Relaxed structures: Cr3Se4

One point defect at a time was put into Cr3Se4: Se-on-Cr antisite (site 2 of 2); Se vacancy (4-fold site). The perfect cell has 28 atoms. Its lattice was held, and the atoms relaxed.

A neutral Se-on-Cr antisite (site 2 of 2) in Cr3Se4 (P-1), 28-atom cell, spin-polarized, relaxed in PBEsol:
28
Lattice="3.5724 -1.7628 5.5339 -6.4796 -5.2641 0.0929 2.8111 -6.8942 -5.505" pbc="T T T"
Cr -1.149 -8.668 -4.281
Se 3.147 -6.903 -2.93
Se -3.228 -8.664 -2.773
Cr 1.351 -8.654 -2.686
Cr 1.379 -5.16 -2.713
Se -0.447 -10.316 -2.511
Se -0.468 -6.933 -2.499
Cr -2.566 -10.424 -1.104
Cr 3.843 -8.546 -1.141
Cr -2.61 -6.706 -0.949
Se 1.286 -11.971 -0.275
Se -5.019 -7.271 -0.257
Se 1.546 -8.711 -0.223
Se 1.69 -5.295 -0.23
Se 4.757 -6.856 0.341
Se -1.108 -5.136 0.285
Se -1.721 -1.766 0.291
Se -1.721 -8.632 0.355
Se -3.577 -5.307 0.694
Cr 2.493 -7.061 1.246
Cr 2.527 -3.545 1.243
Se 0.271 -7.017 2.699
Se 0.402 -3.483 2.736
Cr -1.483 -5.153 2.802
Cr -1.58 -8.894 2.86
Se 3.056 -5.286 2.975
Se -3.232 -7.086 3.116
Cr 0.813 -5.453 4.635

A neutral Se vacancy (4-fold site) in Cr3Se4 (P-1), 28-atom cell, spin-polarized, relaxed in PBEsol:
27
Lattice="3.5724 -1.7628 5.5339 -6.4796 -5.2641 0.0929 2.8111 -6.8942 -5.505" pbc="T T T"
Cr -1.091 -8.736 -4.229
Se -3.292 -8.719 -2.884
Se 3.239 -6.909 -2.883
Cr 1.4 -5.234 -2.774
Cr 1.374 -8.609 -2.684
Se -0.434 -10.417 -2.477
Se -0.454 -6.929 -2.497
Cr 3.819 -8.674 -1.165
Cr -2.607 -6.863 -1.156
Cr -2.631 -10.33 -1.076
Se 1.569 -8.761 -0.187
Se -4.83 -7.026 -0.16
Se 1.581 -5.275 -0.241
Se 1.59 -12.246 -0.126
Se 4.749 -6.892 0.257
Se -1.644 -1.742 0.315
Se -1.684 -8.584 0.372
Cr 2.505 -7.013 1.24
Cr 2.526 -3.557 1.201
Cr -3.858 -5.295 1.273
Se 0.299 -3.518 2.534
Se 0.336 -6.948 2.626
Cr -1.481 -8.719 2.874
Cr -1.507 -5.294 2.876
Se -3.303 -7.04 3.028
Se 3.181 -5.247 2.997
Cr 0.958 -5.157 4.323
